Relaxed structures: In5PAs4

In In5PAs4, one In atom in 15 (site 2 of 5) was replaced by Ga, Ge or Sn. All runs used one cell of 30 atoms, in which the atoms and the lattice relaxed.

Ga substituting for In (site 2 of 5) in In5PAs4 (Cm), 1 in 15, relaxed in PBEsol (VASP):
30
Lattice="-6.386 -3.6887 0.0005 -6.3844 3.686 0.001 2.1302 -1.2298 -17.3985" pbc="T T T"
As 2.113 -1.22 -17.393
In -6.378 -1.228 -14.77
In -2.127 -1.237 -14.77
In -4.26 2.46 -14.758
As -2.122 1.225 -13.864
As -4.255 -2.457 -13.847
As -6.386 1.225 -13.846
In -4.256 -2.453 -11.211
In -6.389 1.224 -11.21
In -2.121 1.225 -11.224
P -8.521 -0.01 -10.42
P -4.253 0.01 -10.42
P 0.009 -0.005 -10.421
In -8.536 -0.016 -7.871
In -4.255 0.026 -7.872
In 0.021 -0.012 -7.872
As -6.384 -1.23 -7.005
As -2.128 -1.231 -7.005
As -4.257 2.458 -6.861
In -6.384 -1.23 -4.386
In -2.128 -1.231 -4.386
Ga -4.256 2.457 -4.384
As -4.256 -2.579 -3.553
As -6.281 1.287 -3.552
As -2.23 1.287 -3.553
In -4.259 -2.486 -0.919
In -6.363 1.243 -0.918
In -2.15 1.241 -0.919
As -8.496 0.008 -0.002
As -4.257 -0.021 -0.002

Ge substituting for In (site 2 of 5) in In5PAs4 (Cm), 1 in 15, relaxed in PBEsol (VASP):
30
Lattice="-6.4219 -3.703 -0.0008 -6.4259 3.71 -0.0016 2.1388 -1.2348 -17.3331" pbc="T T T"
As 2.125 -1.227 -17.324
In -6.424 -1.226 -14.696
In -2.146 -1.237 -14.695
In -4.291 2.478 -14.681
As -4.288 -2.461 -13.802
As -6.435 1.241 -13.803
As -2.142 1.237 -13.813
In -4.28 -2.462 -11.163
In -6.43 1.235 -11.164
In -2.136 1.233 -11.171
P -8.578 -0.002 -10.398
P -4.283 0.017 -10.397
P 0.011 -0.006 -10.398
In -8.582 -0.002 -7.853
In -4.285 0.021 -7.853
In 0.006 -0.004 -7.852
As -6.427 -1.227 -7.009
As -2.147 -1.233 -7.008
As -4.292 2.478 -6.854
In -6.422 -1.233 -4.403
In -2.139 -1.235 -4.403
Ge -4.282 2.472 -4.348
As -4.283 -2.555 -3.54
As -6.35 1.284 -3.541
As -2.214 1.278 -3.536
In -4.28 -2.501 -0.883
In -2.161 1.248 -0.878
In -6.396 1.255 -0.884
As -8.546 0.015 -0.006
As -4.282 -0.02 -0.005

Sn substituting for In (site 2 of 5) in In5PAs4 (Cm), 1 in 15, relaxed in PBEsol (VASP):
30
Lattice="-6.4603 -3.7241 -0.0008 -6.4652 3.7327 -0.0016 2.1516 -1.2422 -17.3776" pbc="T T T"
As -6.461 -1.234 -17.355
As -2.157 -1.244 -17.354
As -4.314 2.491 -17.35
In -6.465 -1.236 -14.707
In -2.158 -1.24 -14.706
In -4.313 2.49 -14.703
As -4.313 -2.479 -13.844
As -6.47 1.25 -13.845
As -2.158 1.246 -13.843
In -4.306 -2.48 -11.2
In -6.466 1.245 -11.201
In -2.154 1.243 -11.199
P -8.623 0.005 -10.459
P -4.311 0.008 -10.458
P 0.003 -0.002 -10.459
In -8.611 0.013 -7.915
In -4.312 -0.006 -7.914
In -0.016 0.009 -7.914
As -6.467 -1.234 -7.04
As -2.16 -1.239 -7.039
As -4.317 2.493 -7.027
In -6.46 -1.239 -4.427
In -2.152 -1.243 -4.426
Sn -4.308 2.487 -4.372
As -4.309 -2.457 -3.493
As -6.487 1.236 -3.494
As -2.13 1.23 -3.491
In -4.305 -2.492 -0.833
In -2.157 1.245 -0.83
In -6.455 1.25 -0.834
